Computed properties of ZnSnO3 (R32)

The starting structure is that of Al2O3 (R-3c), with Al replaced by equal parts of Zn and Sn in one ordered arrangement.

Method
Structure relaxed by PBEsol in the program VASP. Also run on that structure: the hybrid HSE06@PBE (GPAW). Relaxed separately: the machine-learned potential MACE-MPA-0.

Computing times, on virtual CPUs of a shared server
Method | k-points | One run
PBEsol (VASP) | 7×7×7 | not given
r2SCAN (VASP) | 7×7×7 | not given
HSE06@PBE (GPAW) | 4×4×4 | 6.3 min on 4 CPUs
MACE-MPA-0 | n/a | 1.1 s on 1 CPU
One run is the wall time to compute the 10-atom cell from scratch, at fixed geometry with those k-points, plus any analysis of its bands, orbitals and charges, which differs between methods.

Structure
The crystal is trigonal (R32). Its primitive cell in JSON:
{"lattice_angstrom": [[2.6388, 1.5235, 4.7409], [-2.6388, 1.5235, 4.7409], [0.0, -3.047, 4.7409]], "species": ["O", "O", "O", "O", "O", "O", "Zn", "Zn", "Sn", "Sn"], "fractional": [[0.6938, 0.3062, 0.0], [0.2056, 0.5, 0.7944], [0.3062, 0.0, 0.6938], [0.0, 0.6938, 0.3062], [0.5, 0.7944, 0.2056], [0.7944, 0.2056, 0.5], [0.8877, 0.8877, 0.8877], [0.1123, 0.1123, 0.1123], [0.3962, 0.3962, 0.3962], [0.6038, 0.6038, 0.6038]]}

Properties
Method | Band gap (eV) | Formation energy (eV/atom) | Volume per atom (Å³) | Bulk modulus (GPa)
PBEsol | 1.08 | −1.609 | 11.44 | n/a
HSE06@PBE | 2.99 | n/a | n/a | n/a
MACE-MPA-0 | n/a | −1.661 | 11.84 | 157

In PBEsol the gap is indirect; the valence edge is mainly O p; the conduction edge is mainly Sn s and O s.

Experiment
A sample of this composition has been made, with a cell that fits R3c (quoted by Fan et al., 2014).

Stability
At 0 K, MACE-MPA-0 finds no imaginary vibration in a supercell of 80 atoms.